Relaxed structures: Al2PAs

Shear strain was applied to Al2PAs between [1-100] and [0001]. The strain is the decrease of the right angle between them, in hundredths of a radian. Only the atoms relaxed in the strained cells.

Al2PAs (P3m1), +1.2% shear strain between [1-100] and [0001], relaxed in PBEsol (VASP):
{"group": "Cm", "cell": {"a": 6.815, "b": 3.935, "c": 6.46, "beta": 90.69}, "sites": [["Al", "2a", 0.167, 0.5, 0.0085], ["Al", "2a", 0.334, 0, 0.4928], ["As", "2a", 0.3326, 0, 0.8741], ["P", "2a", 0.1665, 0.5, 0.3766]]}

Al2PAs (P3m1), +2.4% shear strain between [1-100] and [0001], relaxed in PBEsol (VASP):
{"group": "Cm", "cell": {"a": 6.816, "b": 3.935, "c": 6.46, "beta": 91.38}, "sites": [["Al", "2a", 0.1673, 0.5, 0.0085], ["Al", "2a", 0.3347, 0, 0.4928], ["As", "2a", 0.3317, 0, 0.874], ["P", "2a", 0.1663, 0.5, 0.3766]]}

Al2PAs (P3m1), +3.6% shear strain between [1-100] and [0001], relaxed in PBEsol (VASP):
{"group": "Cm", "cell": {"a": 6.816, "b": 3.935, "c": 6.461, "beta": 92.06}, "sites": [["Al", "2a", 0.1675, 0.5, 0.0086], ["Al", "2a", 0.3355, 0, 0.4929], ["As", "2a", 0.3308, 0, 0.874], ["P", "2a", 0.1662, 0.5, 0.3766]]}
